LiAsSe2 (R-3m)

LiAsSe2 was built from AgAsSe2 (R-3m) by replacing Ag by Li.

How was it computed?
Our DFT code relaxed the cell in r2SCAN, with our DFT code's soft PAW datasets, plane waves to 500 eV, Gaussian smearing of 0.1 eV. That geometry also served for the hybrid HSE03 (our DFT code). A copy was also relaxed with PBEsol (our DFT code).

Computing times, on virtual CPUs of a shared Intel Xeon (Granite Rapids) server
Method | k-points | One run
r2SCAN (our DFT code) | 11×11×11 | 2 min on 1 CPU
r2SCAN (VASP) | 11×11×11 | not given
PBEsol (our DFT code) | 11×11×11 | 38 s on 1 CPU
r2SCAN+rVV10 (VASP) | 11×11×11 | not given
HSE03 (our DFT code) | 6×6×6 | 92 s on 2 CPUs
One run is the wall time to compute the 4-atom cell from scratch, at fixed geometry with those k-points, plus any analysis of its bands, orbitals and charges, which differs between methods.

A machine-learned potential finds that this structure, once disturbed, distorts and gains at least 13 meV per atom.

What does the calculation predict?
Property | Method and value
Band gap (eV) | r2SCAN gives 1.10, HSE03 gives 1.24, PBEsol gives 0.80
Formation energy (eV/atom) | r2SCAN gives −0.572, PBEsol gives −0.552
Volume per atom (Å³) | r2SCAN gives 20.56, PBEsol gives 19.90
Bulk modulus (GPa) | PBEsol gives 48
Harmonic-mean electron mass (m_e) | r2SCAN gives 0.184, PBEsol gives 0.159
Shear modulus (GPa) | PBEsol gives 32

In r2SCAN the gap is indirect; the valence edge is mainly Se p; the conduction edge is mainly As p and Se s.

What has been measured?
The measured band gap is 1.11 eV (Bera et al., 2010; on samples of about this composition whose sites are disordered), while HSE03 gives 1.24 eV.

What is known of its stability?
At 0 K, PBEsol finds no imaginary vibration at the zone centre, though local-orbital PBE in the program CP2K finds a vibration that is very soft or unstable.

Where are the atoms?
data_LiAsSe2
_symmetry_space_group_name_H-M 'R-3m'
_symmetry_Int_Tables_number 166
_cell_length_a 3.841
_cell_length_b 3.841
_cell_length_c 19.31
_cell_angle_alpha 90
_cell_angle_beta 90
_cell_angle_gamma 120
loop_
_atom_site_label
_atom_site_fract_x
_atom_site_fract_y
_atom_site_fract_z
As1 0 0 0
Se1 0 0 0.253
Li1 0 0 0.5

Li has 6 Se at 2.77 Å; As has 6 Se at 2.71 Å.